Orthorhombic K2CdSn from first principles

The starting structure is Materials Project mp-1079679.

r2SCAN: meta-GGA DFT (VASP), gave the structure
HSE06: hybrid DFT (VASP), at the r2SCAN geometry
PBEsol: plane-wave DFT (VASP), relaxed for itself
SevenNet-0: machine-learned potential, relaxed for itself

Computing times, on virtual CPUs of a shared AMD EPYC server
Method | k-points | One run
r2SCAN (VASP) | 4×4×4 | not given
r2SCAN (GPAW) | 4×4×4 | 10 min on 4 CPUs
PBEsol (VASP) | 4×4×4 | not given
SCAN (GPAW) | 4×4×4 | 9.7 min on 4 CPUs
MVS (VASP) | 4×4×4 | not given
r2SCAN0 (VASP) | 2×2×2 | not given
HSE06 (VASP) | 2×2×2 | not given
SevenNet-0 | n/a | under 1 s on 1 CPU
One run is the wall time to compute the 8-atom cell from scratch, at fixed geometry with those k-points, plus any analysis of its bands, orbitals and charges, which differs between methods.

data_K2CdSn
_symmetry_space_group_name_H-M 'Cmcm'
_symmetry_Int_Tables_number 63
_cell_length_a 10.923
_cell_length_b 8.587
_cell_length_c 6.448
_cell_angle_alpha 90
_cell_angle_beta 90
_cell_angle_gamma 90
loop_
_atom_site_label
_atom_site_fract_x
_atom_site_fract_y
_atom_site_fract_z
K1 0.328 0.1433 0.25
Cd1 0 0 0
Sn1 0 0.2641 0.25

Band gap (eV): r2SCAN gives 0.17, HSE06 gives 0.35, PBEsol gives 0.00
Formation energy (eV/atom): r2SCAN gives −0.293, PBEsol gives −0.212, SevenNet-0 gives −0.248
Volume per atom (Å³): r2SCAN gives 37.80, PBEsol gives 36.50, SevenNet-0 gives 38.63
Bulk modulus (GPa): r2SCAN gives 15, PBEsol gives 15, SevenNet-0 gives 13
Shear modulus (GPa): r2SCAN gives 9, PBEsol gives 9, SevenNet-0 gives 6
Debye temperature from elasticity (K): r2SCAN gives 162, PBEsol gives 159, SevenNet-0 gives 137

r2SCAN0 typically makes a semiconductor's gap 0.7 eV too wide. The hybrid r2SCAN0 in the program VASP disagrees on the band gap, giving 1.04 eV. Local-orbital LDA in the program SIESTA disagrees on the volume per atom, giving 33.79 Å³.

At 0 K, PBEsol finds no imaginary vibration at the zone centre.